Relaxed structures: GeBiSb3Te7

One point defect at a time was put into GeBiSb3Te7: Te vacancy (site 5 of 7); Ge-on-Te antisite (site 6 of 7). The perfect cell has 36 atoms. Its lattice was held, and the atoms relaxed.

A neutral Te vacancy (site 5 of 7) in GeBiSb3Te7 (P3m1), 36-atom cell, relaxed in rev-vdW-DF2 (VASP):
35
Lattice="0 7.4915 0 -6.4878 -3.7457 0 0 0 23.7549" pbc="T T T"
Sb -4.333 2.46 1.909
Sb -0.013 2.466 1.917
Sb -2.181 6.208 1.909
Te -2.179 1.209 3.635
Te -4.338 4.956 3.634
Te -0.013 4.952 3.631
Te -4.301 0.016 6.367
Te -2.193 3.763 6.368
Te -0.002 7.455 6.366
Bi -0.002 2.499 7.998
Bi -2.162 -1.24 8.244
Bi -4.322 2.503 8.245
Te -4.345 -2.481 10.308
Te -2.146 1.264 10.312
Te 0 4.98 10.294
Ge -4.098 0.16 11.987
Ge -6.469 3.48 11.972
Ge -2.38 3.916 11.981
Te -2.179 -1.22 13.647
Te -4.297 2.521 13.645
Sb -1.586 1.563 15.489
Sb -4.743 -2.237 15.58
Sb -6.469 1.127 15.77
Te -4.307 0.016 17.343
Te -2.171 3.745 17.309
Te -0.006 7.454 17.367
Te -4.336 2.455 19.982
Te -0.013 2.461 19.988
Te -2.183 6.194 19.981
Sb -2.155 1.22 21.712
Sb -4.357 4.965 21.713
Sb -0.014 4.956 21.708
Te -4.339 -0.043 23.696
Te -2.179 3.7 23.693
Te -0.016 7.444 23.687

A neutral Ge-on-Te antisite (site 6 of 7) in GeBiSb3Te7 (P3m1), 36-atom cell, relaxed in rev-vdW-DF2 (VASP):
{"group": "P31m", "cell": {"a": 7.491, "c": 23.755}, "sites": [["Bi", "3c", 0, 0.3323, 0.341], ["Ge", "1a", 0, 0, 0.5033], ["Ge", "1a", 0, 0, 0.9977], ["Ge", "2b", "1/3", "2/3", 0.5033], ["Sb", "3c", 0, 0.3134, 0.0762], ["Sb", "3c", 0, 0.6681, 0.6607], ["Sb", "3c", 0, 0.6874, 0.9201], ["Te", "1a", 0, 0, 0.2644], ["Te", "1a", 0, 0, 0.7342], ["Te", "2b", "1/3", "2/3", 0.2649], ["Te", "2b", "1/3", "2/3", 0.7334], ["Te", "2b", "1/3", "2/3", 0.9981], ["Te", "3c", 0, 0.3332, 0.8455], ["Te", "3c", 0, 0.3332, 0.5745], ["Te", "3c", 0, 0.6662, 0.1505], ["Te", "3c", 0, 0.6662, 0.4317]]}
